Relaxed structures: CaAl4O7

In CaAl4O7, one Ca atom in 4 was replaced by Ba, Lu or Hf. All runs used one cell of 48 atoms, in which the atoms and the lattice relaxed.

CaAl4O7 (C2/c), relaxed in r2SCAN:
{"group": "C2/c", "cell": {"a": 12.855, "b": 8.876, "c": 5.449, "beta": 106.5}, "sites": [["Al", "8f", 0.1204, 0.4405, 0.7442], ["Al", "8f", 0.1632, 0.0861, 0.8038], ["Ca", "4e", 0, 0.1937, 0.25], ["O", "4e", 0, 0.4681, 0.25], ["O", "8f", 0.1153, 0.0533, 0.069], ["O", "8f", 0.1185, 0.2549, 0.6489], ["O", "8f", 0.1929, 0.4436, 0.0808]]}

CaAl4O7 (C2/c), relaxed in PBEsol:
{"group": "C2/c", "cell": {"a": 12.889, "b": 8.903, "c": 5.439, "beta": 106.98}, "sites": [["Al", "8f", 0.1191, 0.4406, 0.7351], ["Al", "8f", 0.1631, 0.0864, 0.8059], ["Ca", "4e", 0, 0.1909, 0.25], ["O", "4e", 0, 0.4658, 0.25], ["O", "8f", 0.1145, 0.0541, 0.0707], ["O", "8f", 0.1175, 0.2539, 0.645], ["O", "8f", 0.1927, 0.4433, 0.0751]]}

CaAl4O7 (C2/c), relaxed in HSEsol:
{"group": "C2/c", "cell": {"a": 12.807, "b": 8.842, "c": 5.409, "beta": 106.96}, "sites": [["Al", "8f", 0.1195, 0.4409, 0.7378], ["Al", "8f", 0.1634, 0.0864, 0.8046], ["Ca", "4e", 0, 0.1908, 0.25], ["O", "4e", 0, 0.4667, 0.25], ["O", "8f", 0.1148, 0.0527, 0.0683], ["O", "8f", 0.118, 0.2546, 0.6471], ["O", "8f", 0.1928, 0.4438, 0.0768]]}

Ba substituting for Ca in CaAl4O7 (C2/c), 1 in 4, relaxed in r2SCAN:
{"group": "C2", "cell": {"a": 14.456, "b": 8.972, "c": 11.005, "beta": 120.61}, "sites": [["Al", "4c", 0.1195, 0.5615, 0.3682], ["Al", "4c", 0.1197, 0.4382, 0.6164], ["Al", "4c", 0.1222, 0.4381, 0.1216], ["Al", "4c", 0.1231, 0.5547, 0.8677], ["Al", "4c", 0.1643, 0.0885, 0.6408], ["Al", "4c", 0.1662, 0.9152, 0.8878], ["Al", "4c", 0.1665, 0.9164, 0.3955], ["Al", "4c", 0.1668, 0.0884, 0.1423], ["Ba", "2a", 0, 0.8039, 0], ["Ca", "2b", 0, 0.8096, 0.5], ["Ca", "4c", 0.0033, 0.1893, 0.2513], ["O", "2a", 0, 0.5158, 0], ["O", "2b", 0, 0.5316, 0.5], ["O", "4c", 0, 0.4699, 0.7506], ["O", "4c", 0.1152, 0.9527, 0.7088], ["O", "4c", 0.1165, 0.0509, 0.4631], ["O", "4c", 0.1169, 0.2562, 0.6667], ["O", "4c", 0.1181, 0.0475, 0.9625], ["O", "4c", 0.1183, 0.9647, 0.2206], ["O", "4c", 0.1187, 0.7455, 0.4167], ["O", "4c", 0.1234, 0.2568, 0.1726], ["O", "4c", 0.1301, 0.7395, 0.9123], ["O", "4c", 0.1903, 0.4426, 0.5195], ["O", "4c", 0.1917, 0.5592, 0.2725], ["O", "4c", 0.1921, 0.4454, 0.0251], ["O", "4c", 0.1928, 0.5482, 0.7714]]}

Ba substituting for Ca in CaAl4O7 (C2/c), 1 in 4, relaxed in PBEsol:
{"group": "C2", "cell": {"a": 14.39, "b": 8.989, "c": 10.987, "beta": 120.17}, "sites": [["Al", "4c", 0.1185, 0.5613, 0.3713], ["Al", "4c", 0.1187, 0.438, 0.6194], ["Al", "4c", 0.1208, 0.4391, 0.1246], ["Al", "4c", 0.1221, 0.5544, 0.8707], ["Al", "4c", 0.1639, 0.0886, 0.6396], ["Al", "4c", 0.166, 0.9148, 0.8866], ["Al", "4c", 0.1662, 0.9162, 0.3945], ["Al", "4c", 0.1664, 0.0889, 0.1409], ["Ba", "2a", 0, 0.8072, 0], ["Ca", "2b", 0, 0.8118, 0.5], ["Ca", "4c", 0.0032, 0.1866, 0.251], ["O", "2a", 0, 0.5206, 0], ["O", "2b", 0, 0.5336, 0.5], ["O", "4c", 0.0003, 0.4674, 0.2493], ["O", "4c", 0.1142, 0.9511, 0.7069], ["O", "4c", 0.1154, 0.0522, 0.4612], ["O", "4c", 0.1156, 0.2551, 0.668], ["O", "4c", 0.1172, 0.0484, 0.9606], ["O", "4c", 0.1172, 0.9639, 0.2189], ["O", "4c", 0.1176, 0.7464, 0.4181], ["O", "4c", 0.1215, 0.2562, 0.1727], ["O", "4c", 0.1292, 0.7401, 0.9136], ["O", "4c", 0.1903, 0.442, 0.522], ["O", "4c", 0.1919, 0.5596, 0.2754], ["O", "4c", 0.192, 0.4449, 0.0278], ["O", "4c", 0.1928, 0.5482, 0.774]]}

Ba substituting for Ca in CaAl4O7 (C2/c), 1 in 4, relaxed in HSEsol:
{"group": "C2", "cell": {"a": 14.306, "b": 8.933, "c": 10.926, "beta": 120.22}, "sites": [["Al", "4c", 0.1188, 0.5612, 0.3704], ["Al", "4c", 0.119, 0.4384, 0.6186], ["Al", "4c", 0.1211, 0.439, 0.1237], ["Al", "4c", 0.1224, 0.5543, 0.8698], ["Al", "4c", 0.1643, 0.0886, 0.6404], ["Al", "4c", 0.1663, 0.9148, 0.8875], ["Al", "4c", 0.1664, 0.9161, 0.395], ["Al", "4c", 0.1666, 0.0888, 0.1417], ["Ba", "2a", 0, 0.8066, 0], ["Ca", "2b", 0, 0.8123, 0.5], ["Ca", "4c", 0.0031, 0.1865, 0.2512], ["O", "2a", 0, 0.5191, 0], ["O", "2b", 0, 0.5327, 0.5], ["O", "4c", 0.0002, 0.4686, 0.2493], ["O", "4c", 0.1146, 0.9529, 0.7086], ["O", "4c", 0.1158, 0.0505, 0.4628], ["O", "4c", 0.1163, 0.2558, 0.6672], ["O", "4c", 0.1176, 0.965, 0.2201], ["O", "4c", 0.1178, 0.0473, 0.9622], ["O", "4c", 0.1182, 0.7458, 0.4173], ["O", "4c", 0.1222, 0.2565, 0.1722], ["O", "4c", 0.1296, 0.7397, 0.9127], ["O", "4c", 0.1904, 0.4429, 0.5215], ["O", "4c", 0.1918, 0.5589, 0.2746], ["O", "4c", 0.192, 0.4456, 0.027], ["O", "4c", 0.1929, 0.5478, 0.7733]]}

Lu substituting for Ca in CaAl4O7 (C2/c), 1 in 4, relaxed in r2SCAN:
{"group": "C2", "cell": {"a": 14.285, "b": 8.873, "c": 10.883, "beta": 120.34}, "sites": [["Al", "4c", 0.118, 0.5596, 0.8741], ["Al", "4c", 0.1194, 0.4421, 0.1251], ["Al", "4c", 0.1201, 0.4413, 0.6251], ["Al", "4c", 0.1213, 0.5589, 0.376], ["Al", "4c", 0.1624, 0.9122, 0.3843], ["Al", "4c", 0.1625, 0.086, 0.6342], ["Al", "4c", 0.1631, 0.9127, 0.8853], ["Al", "4c", 0.164, 0.0876, 0.1359], ["Ca", "2b", 0, 0.8059, 0.5], ["Ca", "4c", 0.0012, 0.1952, 0.7492], ["Lu", "2a", 0, 0.8151, 0], ["O", "2a", 0, 0.5436, 0], ["O", "2b", 0, 0.5321, 0.5], ["O", "4c", 0.0015, 0.4669, 0.2495], ["O", "4c", 0.1092, 0.0441, 0.9554], ["O", "4c", 0.111, 0.7469, 0.9192], ["O", "4c", 0.1143, 0.9385, 0.1992], ["O", "4c", 0.1143, 0.0529, 0.4528], ["O", "4c", 0.1146, 0.947, 0.7054], ["O", "4c", 0.1158, 0.2543, 0.1663], ["O", "4c", 0.1169, 0.7451, 0.4175], ["O", "4c", 0.1185, 0.2548, 0.6689], ["O", "4c", 0.1923, 0.5591, 0.7802], ["O", "4c", 0.193, 0.4452, 0.0291], ["O", "4c", 0.1938, 0.5554, 0.2801], ["O", "4c", 0.1947, 0.4458, 0.5321]]}

Lu substituting for Ca in CaAl4O7 (C2/c), 1 in 4, relaxed in PBEsol:
{"group": "C2", "cell": {"a": 14.2, "b": 8.907, "c": 10.846, "beta": 119.63}, "sites": [["Al", "4c", 0.1156, 0.559, 0.8785], ["Al", "4c", 0.1174, 0.4421, 0.1297], ["Al", "4c", 0.1184, 0.4415, 0.6289], ["Al", "4c", 0.1198, 0.559, 0.3798], ["Al", "4c", 0.1626, 0.0867, 0.6335], ["Al", "4c", 0.1629, 0.9119, 0.3841], ["Al", "4c", 0.1636, 0.912, 0.8846], ["Al", "4c", 0.1651, 0.088, 0.1357], ["Ca", "2b", 0, 0.8103, 0.5], ["Ca", "4c", 0.001, 0.1906, 0.7493], ["Lu", "2a", 0, 0.8216, 0], ["O", "2a", 0, 0.5452, 0], ["O", "2b", 0, 0.5344, 0.5], ["O", "4c", 0.0023, 0.4642, 0.2489], ["O", "4c", 0.1077, 0.0432, 0.9547], ["O", "4c", 0.1105, 0.748, 0.921], ["O", "4c", 0.1135, 0.947, 0.7041], ["O", "4c", 0.1136, 0.0536, 0.4517], ["O", "4c", 0.1144, 0.9384, 0.1988], ["O", "4c", 0.1161, 0.2529, 0.1691], ["O", "4c", 0.1163, 0.7463, 0.4195], ["O", "4c", 0.1178, 0.2541, 0.6709], ["O", "4c", 0.1911, 0.5594, 0.7833], ["O", "4c", 0.1926, 0.4446, 0.0324], ["O", "4c", 0.1937, 0.5562, 0.2832], ["O", "4c", 0.1942, 0.4455, 0.5349]]}

Hf substituting for Ca in CaAl4O7 (C2/c), 1 in 4, spin-polarized, relaxed in r2SCAN:
{"group": "C2", "cell": {"a": 14.063, "b": 8.976, "c": 10.712, "beta": 118.2}, "sites": [["Al", "4c", 0.1067, 0.5602, 0.8866], ["Al", "4c", 0.1137, 0.4443, 0.6352], ["Al", "4c", 0.1188, 0.5593, 0.3845], ["Al", "4c", 0.1201, 0.4338, 0.1367], ["Al", "4c", 0.1646, 0.0875, 0.6359], ["Al", "4c", 0.1652, 0.908, 0.8868], ["Al", "4c", 0.1667, 0.9114, 0.3873], ["Al", "4c", 0.1735, 0.09, 0.1411], ["Ca", "2b", 0, 0.8182, 0.5], ["Ca", "4c", 0.0005, 0.1831, 0.7475], ["Hf", "2a", 0, 0.8684, 0], ["O", "2a", 0, 0.5071, 0], ["O", "2b", 0, 0.5363, 0.5], ["O", "4c", 0.0027, 0.465, 0.2541], ["O", "4c", 0.1024, 0.7525, 0.9225], ["O", "4c", 0.1108, 0.0395, 0.9603], ["O", "4c", 0.1126, 0.9519, 0.7079], ["O", "4c", 0.114, 0.049, 0.4548], ["O", "4c", 0.117, 0.9424, 0.2016], ["O", "4c", 0.1188, 0.255, 0.6705], ["O", "4c", 0.1194, 0.7467, 0.4209], ["O", "4c", 0.1259, 0.2483, 0.1832], ["O", "4c", 0.1859, 0.5614, 0.7882], ["O", "4c", 0.1932, 0.4444, 0.0346], ["O", "4c", 0.1934, 0.4511, 0.5409], ["O", "4c", 0.1942, 0.5504, 0.2865]]}

Hf substituting for Ca in CaAl4O7 (C2/c), 1 in 4, spin-polarized, relaxed in PBEsol:
{"group": "C2", "cell": {"a": 13.925, "b": 9.044, "c": 10.619, "beta": 116.96}, "sites": [["Al", "4c", 0.104, 0.5615, 0.393], ["Al", "4c", 0.1094, 0.4447, 0.1443], ["Al", "4c", 0.1145, 0.5597, 0.8929], ["Al", "4c", 0.1183, 0.4323, 0.6427], ["Al", "4c", 0.1667, 0.9067, 0.3862], ["Al", "4c", 0.1674, 0.0889, 0.1359], ["Al", "4c", 0.1687, 0.91, 0.887], ["Al", "4c", 0.1736, 0.091, 0.6403], ["Ca", "2a", 0, 0.8298, 0], ["Ca", "4c", 0.0016, 0.1717, 0.247], ["Hf", "2b", 0, 0.8703, 0.5], ["O", "2a", 0, 0.5388, 0], ["O", "2b", 0, 0.5081, 0.5], ["O", "4c", 0.0009, 0.4643, 0.2431], ["O", "4c", 0.1002, 0.7546, 0.4244], ["O", "4c", 0.1087, 0.0374, 0.4597], ["O", "4c", 0.112, 0.9546, 0.2075], ["O", "4c", 0.1138, 0.0478, 0.9544], ["O", "4c", 0.115, 0.9424, 0.6999], ["O", "4c", 0.1197, 0.7485, 0.9246], ["O", "4c", 0.1197, 0.2537, 0.1736], ["O", "4c", 0.124, 0.2465, 0.6857], ["O", "4c", 0.1861, 0.5642, 0.2939], ["O", "4c", 0.1919, 0.5479, 0.7921], ["O", "4c", 0.1922, 0.4523, 0.0477], ["O", "4c", 0.1924, 0.4459, 0.5387]]}

Hf substituting for Ca in CaAl4O7 (C2/c), 1 in 4, spin-polarized, relaxed in HSEsol:
{"group": "C2", "cell": {"a": 13.851, "b": 8.979, "c": 10.572, "beta": 117.16}, "sites": [["Al", "4c", 0.1059, 0.561, 0.391], ["Al", "4c", 0.1101, 0.4445, 0.1423], ["Al", "4c", 0.1149, 0.5591, 0.8907], ["Al", "4c", 0.1185, 0.4332, 0.6401], ["Al", "4c", 0.1663, 0.9068, 0.3872], ["Al", "4c", 0.1675, 0.0884, 0.137], ["Al", "4c", 0.1687, 0.9103, 0.8877], ["Al", "4c", 0.1732, 0.0911, 0.641], ["Ca", "2a", 0, 0.8282, 0], ["Ca", "4c", 0.0014, 0.173, 0.2469], ["Hf", "2b", 0, 0.872, 0.5], ["O", "2a", 0, 0.5378, 0], ["O", "2b", 0, 0.5083, 0.5], ["O", "4c", 0.0013, 0.4651, 0.2432], ["O", "4c", 0.1024, 0.7529, 0.4241], ["O", "4c", 0.1105, 0.038, 0.4609], ["O", "4c", 0.1129, 0.9546, 0.2091], ["O", "4c", 0.1143, 0.0466, 0.9562], ["O", "4c", 0.1152, 0.9448, 0.7019], ["O", "4c", 0.1197, 0.7477, 0.9226], ["O", "4c", 0.1202, 0.254, 0.1726], ["O", "4c", 0.1232, 0.2479, 0.6829], ["O", "4c", 0.1869, 0.5628, 0.2921], ["O", "4c", 0.1916, 0.5479, 0.79], ["O", "4c", 0.1921, 0.452, 0.0455], ["O", "4c", 0.1928, 0.4453, 0.5373]]}
